Computed properties of PtNi3TiSi (P3m1)

PtNi3TiSi was modelled from PtNi3GeSi (P3m1; itself made from Ni2Ge by substitution) by replacing Ge by Ti.

How was it computed?
VASP relaxed the cell in PBEsol, with PBE PAW potentials (Si, Ti_sv, Ni, Pt), a 500 eV cutoff, Gaussian smearing of 0.1 eV. A copy was also relaxed with the machine-learned potential SevenNet-l3i5.

Computing times, on virtual CPUs of a shared server
Method | k-points | One run
PBEsol (VASP) | 9×9×3 | 2.5 min on 4 CPUs
SevenNet-l3i5 | n/a | under 1 s on 1 CPU
One run is the wall time to compute the 12-atom cell from scratch, at fixed geometry with those k-points, plus any analysis of its bands, orbitals and charges, which differs between methods.

A machine-learned potential finds that this structure, once disturbed, distorts and gains at least 77 meV per atom. The density of states is a broadened average over interpolated bands, and can be 20% or more from the value at the Fermi level itself. The properties listed below are for a state with no moment on Ni.

Where are the atoms?
The crystal is trigonal (P3m1). Its primitive cell in extended XYZ format, in Å:
12
Lattice="4.1074 0 0 -2.0537 3.5571 0 0 0 10.1685" pbc="T T T"
Si 0 0 8.833
Si 2.054 1.186 6.265
Ni 2.054 1.186 3.988
Ni 0 2.371 10.08
Ni 0 2.371 2.636
Ni 0 0 6.416
Ni 0 2.371 5.102
Ni 0 2.371 7.506
Ti 0 0 3.803
Ti 2.054 1.186 1.588
Pt 0 0 1.125
Pt 2.054 1.186 8.753

What does the calculation predict?
Method | Formation energy (eV/atom) | Volume per atom (Å³) | Density of states within 0.4 eV of E_F (states/eV per atom)
PBEsol | −0.502 | 12.38 | 0.72
SevenNet-l3i5 | −0.528 | 12.78 | n/a

It has no band gap in PBEsol.

What is known of its stability?
At 0 K, SevenNet-l3i5 finds a vibration that is very soft or unstable.